Relaxed structures: NbW3Se5Te3

Biaxial strain was applied to NbW3Se5Te3 in the (100) plane. Positive strain is tensile. Indices refer to the conventional cell of the ordered crystal (Cm). The atoms and the rest of the lattice relaxed, so that the only stress is the imposed one.

NbW3Se5Te3 (Cm), relaxed in rev-vdW-DF2 (CP2K):
{"group": "Cm", "cell": {"a": 27.68, "b": 3.461, "c": 5.992, "beta": 102.5}, "sites": [["Nb", "2a", 0.3744, 0.5, 0.5463], ["Se", "2a", 0.1878, 0, 0.8552], ["Se", "2a", 0.3122, 0, 0.6517], ["Se", "2a", 0.3138, 0.5, 0.1413], ["Se", "2a", 0.4352, 0.5, 0.2634], ["Se", "2a", 0.4368, 0, 0.7754], ["Te", "2a", 0.0562, 0, 0.7234], ["Te", "2a", 0.0591, 0.5, 0.2247], ["Te", "2a", 0.1956, 0.5, 0.3609], ["W", "2a", 0.1271, 0.5, 0.9515], ["W", "2a", 0.1273, 0, 0.469], ["W", "2a", 0.3745, 0, 0.0371]]}

NbW3Se5Te3 (Cm), +1% biaxial strain in the (100) plane, relaxed in PBE+D3(BJ) (VASP):
{"group": "Cm", "cell": {"a": 26.523, "b": 3.433, "c": 5.946, "beta": 102.94}, "sites": [["Nb", "2a", 0.3746, 0.5, 0.5452], ["Se", "2a", 0.1902, 0, 0.857], ["Se", "2a", 0.3103, 0, 0.6491], ["Se", "2a", 0.3115, 0.5, 0.1401], ["Se", "2a", 0.4377, 0.5, 0.2669], ["Se", "2a", 0.4389, 0, 0.7767], ["Te", "2a", 0.0538, 0, 0.7213], ["Te", "2a", 0.0563, 0.5, 0.2216], ["Te", "2a", 0.1979, 0.5, 0.3632], ["W", "2a", 0.1271, 0, 0.4674], ["W", "2a", 0.1272, 0.5, 0.9529], ["W", "2a", 0.3747, 0, 0.0388]]}

NbW3Se5Te3 (Cm), +1% biaxial strain in the (100) plane, relaxed in rev-vdW-DF2 (CP2K):
{"group": "Cm", "cell": {"a": 27.555, "b": 3.496, "c": 6.052, "beta": 102.68}, "sites": [["Nb", "2a", 0.1256, 0, 0.7972], ["Se", "2a", 0.0634, 0.5, 0.9025], ["Se", "2a", 0.0649, 0, 0.3927], ["Se", "2a", 0.1861, 0, 0.5132], ["Se", "2a", 0.1876, 0.5, 0.0273], ["Se", "2a", 0.3123, 0.5, 0.4797], ["Te", "2a", 0.3045, 0, 0.9699], ["Te", "2a", 0.4407, 0, 0.1063], ["Te", "2a", 0.4437, 0.5, 0.611], ["W", "2a", 0.1255, 0.5, 0.2884], ["W", "2a", 0.3727, 0.5, 0.2146], ["W", "2a", 0.3729, 0, 0.6972]]}

NbW3Se5Te3 (Cm), +2% biaxial strain in the (100) plane, relaxed in PBE+D3(BJ) (VASP):
{"group": "Cm", "cell": {"a": 26.405, "b": 3.467, "c": 6.005, "beta": 103.13}, "sites": [["Nb", "2a", 0.3746, 0.5, 0.5452], ["Se", "2a", 0.1901, 0, 0.8568], ["Se", "2a", 0.3105, 0, 0.6496], ["Se", "2a", 0.3116, 0.5, 0.14], ["Se", "2a", 0.4375, 0.5, 0.2664], ["Se", "2a", 0.4386, 0, 0.7769], ["Te", "2a", 0.0539, 0, 0.7215], ["Te", "2a", 0.0566, 0.5, 0.2217], ["Te", "2a", 0.1977, 0.5, 0.3629], ["W", "2a", 0.1271, 0, 0.4677], ["W", "2a", 0.1272, 0.5, 0.9525], ["W", "2a", 0.3747, 0, 0.039]]}

NbW3Se5Te3 (Cm), +2% biaxial strain in the (100) plane, relaxed in rev-vdW-DF2 (CP2K):
{"group": "Cm", "cell": {"a": 27.424, "b": 3.53, "c": 6.112, "beta": 102.87}, "sites": [["Nb", "2a", 0.3745, 0.5, 0.5457], ["Se", "2a", 0.1875, 0, 0.8547], ["Se", "2a", 0.3126, 0, 0.6527], ["Se", "2a", 0.3139, 0.5, 0.1407], ["Se", "2a", 0.435, 0.5, 0.2624], ["Se", "2a", 0.4364, 0, 0.7758], ["Te", "2a", 0.0565, 0, 0.7239], ["Te", "2a", 0.0594, 0.5, 0.225], ["Te", "2a", 0.1953, 0.5, 0.3606], ["W", "2a", 0.1271, 0.5, 0.9514], ["W", "2a", 0.1273, 0, 0.4692], ["W", "2a", 0.3746, 0, 0.0378]]}

NbW3Se5Te3 (Cm), +3% biaxial strain in the (100) plane, relaxed in PBE+D3(BJ) (VASP):
{"group": "Cm", "cell": {"a": 26.317, "b": 3.501, "c": 6.063, "beta": 103.3}, "sites": [["Nb", "2a", 0.3746, 0.5, 0.5453], ["Se", "2a", 0.1899, 0, 0.8564], ["Se", "2a", 0.3107, 0, 0.6502], ["Se", "2a", 0.3118, 0.5, 0.1401], ["Se", "2a", 0.4372, 0.5, 0.2658], ["Se", "2a", 0.4384, 0, 0.7771], ["Te", "2a", 0.0542, 0, 0.7217], ["Te", "2a", 0.0569, 0.5, 0.2219], ["Te", "2a", 0.1974, 0.5, 0.3625], ["W", "2a", 0.1272, 0, 0.4679], ["W", "2a", 0.1272, 0.5, 0.9521], ["W", "2a", 0.3746, 0, 0.0391]]}

NbW3Se5Te3 (Cm), +3% biaxial strain in the (100) plane, relaxed in rev-vdW-DF2 (CP2K):
{"group": "Cm", "cell": {"a": 27.291, "b": 3.565, "c": 6.172, "beta": 103.06}, "sites": [["Nb", "2a", 0.3745, 0.5, 0.2042], ["Se", "2a", 0.1873, 0, 0.5193], ["Se", "2a", 0.3127, 0, 0.9731], ["Se", "2a", 0.314, 0.5, 0.4884], ["Se", "2a", 0.4349, 0.5, 0.6086], ["Se", "2a", 0.4362, 0, 0.0971], ["Te", "2a", 0.0566, 0, 0.3885], ["Te", "2a", 0.0596, 0.5, 0.8933], ["Te", "2a", 0.1952, 0.5, 0.0289], ["W", "2a", 0.1272, 0.5, 0.302], ["W", "2a", 0.1273, 0, 0.7846], ["W", "2a", 0.3745, 0, 0.7118]]}

NbW3Se5Te3 (Cm), +3% biaxial strain in the (100) plane, other dimensions held, relaxed in PBE+D3(BJ) (VASP):
{"group": "Cm", "cell": {"a": 26.69, "b": 3.501, "c": 6.063, "beta": 103.13}, "sites": [["Nb", "2a", 0.3747, 0.5, 0.5456], ["Se", "2a", 0.1888, 0, 0.8557], ["Se", "2a", 0.3115, 0, 0.6507], ["Se", "2a", 0.3127, 0.5, 0.1408], ["Se", "2a", 0.4365, 0.5, 0.2651], ["Se", "2a", 0.4377, 0, 0.7763], ["Te", "2a", 0.055, 0, 0.7225], ["Te", "2a", 0.0577, 0.5, 0.2229], ["Te", "2a", 0.1965, 0.5, 0.3617], ["W", "2a", 0.1271, 0, 0.4678], ["W", "2a", 0.1271, 0.5, 0.9523], ["W", "2a", 0.3747, 0, 0.0387]]}

NbW3Se5Te3 (Cm), +3% biaxial strain in the (100) plane, other dimensions held, relaxed in rev-vdW-DF2 (CP2K):
{"group": "Cm", "cell": {"a": 27.721, "b": 3.565, "c": 6.172, "beta": 102.86}, "sites": [["Nb", "2a", 0.3745, 0.5, 0.5453], ["Se", "2a", 0.1862, 0, 0.8541], ["Se", "2a", 0.3137, 0, 0.6534], ["Se", "2a", 0.315, 0.5, 0.1409], ["Se", "2a", 0.4342, 0.5, 0.2606], ["Se", "2a", 0.4355, 0, 0.7747], ["Te", "2a", 0.0575, 0, 0.7254], ["Te", "2a", 0.0604, 0.5, 0.2267], ["Te", "2a", 0.1941, 0.5, 0.3601], ["W", "2a", 0.127, 0.5, 0.952], ["W", "2a", 0.1272, 0, 0.4696], ["W", "2a", 0.3746, 0, 0.0372]]}
